Crystal record: Sr2PrMn3O9 (C2/c)

The starting structure is Materials Project mp-1218779.

VASP relaxed the atoms and the lattice in PBE+U, with PBE PAW potentials (O, Mn_pv, Sr_sv, Pr_3), a 520 eV cutoff, Gaussian smearing of 0.05 eV, U = 3.9 eV on Mn d and 5×5×2 k-points along the computed cell's own vectors. r2SCAN was run once at that geometry, with no U, from the same starting spins. The spins are collinear and spin–orbit coupling is left out, so no moment has an orbital part. An atom's moment is the part within a sphere round it, so the atoms' moments needn't add up to the cell's. In a test, such moments on V to Ni lay typically 0.2 to 0.4 μB from measured ordered moments. In a test, a search of spin orders like the one below ended with antiparallel spins for three in four known antiferromagnets, and with parallel ones for seven in eight ferromagnets.

Computing times, on virtual CPUs of a shared server
Method | k-points | Work | Runs | Total CPU time
PBE+U (VASP) | 5×5×2 | 1 cell of 30 atoms, relaxed | 5 | 6.5 h
r2SCAN (VASP) | 5×5×2 | 1 cell of 30 atoms, fixed geometry | 1 | 1.8 h
A total includes any relaxation, mostly from another method's geometry, and further runs for band edges, spin states, other properties or references, whose cells and meshes can differ.

The relaxed crystal lies within 0.1 Å of the higher symmetry P-3c1. In a test of crystals so near a higher symmetry, about one in twenty had stopped over 1 meV per atom short of its minimum. The 4f electrons of Pr are frozen in the core, as in Pr³⁺, so no computed moment includes theirs. By Hund's rules the free ion has 3.2 μB, from spin and orbit together, and a crystal's field can lower that. In a metal, r2SCAN tends to overstate moments. The PBE+U formation energy is against the pure elements, each relaxed by the same method but with no U on Mn. It includes the fitted corrections of Wang et al. (2021) that the Materials Project uses: −0.687 eV for each O and −1.668 eV for each Mn. In a test on known compounds, such values lay typically 0.05 eV per atom from measured enthalpies, and over 0.18 in one case of ten. It doesn't show whether the crystal is stable against other compounds.

The crystal is monoclinic (C2/c). Its 30-atom cell in fractional coordinates:
a, b, c = 5.527, 5.527, 13.344 Å; α, β, γ = 89.92°, 89.92°, 60.14°
O 0.8333 0.3729 0.5851
O 0.5005 0.0552 0.2483
O 0.1795 0.7003 0.9101
O 0.1667 0.6271 0.4149
O 0.8205 0.2997 0.0899
O 0.4995 0.9448 0.7517
O 0.3729 0.8333 0.0851
O 0.0552 0.5005 0.7483
O 0.7003 0.1795 0.4101
O 0.2997 0.8205 0.5899
O 0.9448 0.4995 0.2517
O 0.6271 0.1667 0.9149
O 0.6167 0.7107 0.4128
O 0.2893 0.3833 0.0872
O 0.9426 0.0574 0.75
O 0.0574 0.9426 0.25
O 0.7107 0.6167 0.9128
O 0.3833 0.2893 0.5872
Mn 0.1656 0.168 0.166
Mn 0.8344 0.832 0.834
Mn 0.5 0.5 0.5
Mn 0.832 0.8344 0.334
Mn 0.5 0.5 0
Mn 0.168 0.1656 0.666
Sr 0.1647 0.1685 0.4174
Sr 0.8315 0.8353 0.0826
Sr 0.1685 0.1647 0.9174
Sr 0.8353 0.8315 0.5826
Pr 0.5008 0.4992 0.75
Pr 0.4992 0.5008 0.25

Spin moments in μB, without the 4f electrons of Pr, in the same order of atoms:
PBE+U: −0.07 −0.07 −0.07 −0.07 −0.07 −0.07 −0.07 −0.07 −0.07 −0.07 −0.07 −0.07 −0.07 −0.07 −0.07 −0.07 −0.07 −0.07 3.45 3.45 3.50 3.45 3.50 3.45 0.01 0.01 0.01 0.01 0.02 0.02
r2SCAN: 0.01 0.00 0.01 0.01 0.01 0.00 0.01 0.00 0.01 0.01 0.00 0.01 0.01 0.01 0.00 0.00 0.01 0.01 3.20 3.20 3.25 3.20 3.25 3.20 0.00 0.00 0.00 0.00 0.02 0.02

Net spin moment of the 30-atom cell, without the 4f electrons of Pr: PBE+U gives 20.00 μB, r2SCAN gives 20.00 μB
Formation energy: PBE+U gives −2.653 eV/atom
Volume: PBE+U gives 11.78 Å³ per atom

In PBE+U the state given has parallel spins, and no gap or one of under 0.1 eV. Its spins started with sizes of 5 μB on Mn. The crystal was first relaxed from a start with parallel spins, and two other patterns of signs were then tried at that geometry. The first state is the one given. The nearest other had antiparallel spins that cancel, and lay 57 meV per atom of Mn above it. An order that wasn't tried may lie lower. The relaxation kept the symmetry of the atoms and their starting spins. Any distortions of under 0.02 Å were then averaged out.